Monoclinic KVSe2 from first principles

KVSe2 was derived from KFeSe2 (C2/c) by replacing Fe by V.

Method
We optimised the atoms and lattice with plane-wave PBEsol in VASP, keeping the symmetry. For comparison we relaxed it with the machine-learned potential MACE-MPA-0.

Computing times, on virtual CPUs of a shared server
Method | k-points | One run
PBEsol (VASP) | 6×6×7 | 2 min on 6 CPUs
MACE-MPA-0 | n/a | under 1 s on 1 CPU
One run is the wall time to compute the 8-atom cell from scratch, at fixed geometry with those k-points, plus any analysis of its bands, orbitals and charges, which differs between methods.

The density of states is a broadened average over interpolated bands, and can be 20% or more from the value at the Fermi level itself.

Properties
Formation energy (eV/atom): PBEsol gives −0.873, MACE-MPA-0 gives −0.939
Volume per atom (Å³): PBEsol gives 27.26, MACE-MPA-0 gives 29.30
Bulk modulus (GPa): MACE-MPA-0 gives 15
Density of states at E_F (states/eV per atom): PBEsol gives 0.65

It has no band gap in PBEsol, and the states at the Fermi level are mainly V d.

Stability
At 0 K, MACE-MPA-0 finds no imaginary vibration in a supercell of 64 atoms.

Structure
The crystal is monoclinic (C2/c). Its primitive cell in POSCAR format:
KVSe2
1.0
3.5626 -5.9109 -0.0761
3.5626 5.9109 -0.0761
-2.1583 0 5.2242
K V Se
2 2 4
Direct
0.3548 0.6452 0.25
0.6453 0.3547 0.75
0.9987 0.0013 0.25
0.0013 0.9987 0.75
0.0961 0.3169 0.6072
0.6831 0.9039 0.8928
0.9039 0.6831 0.3928
0.3169 0.0961 0.1072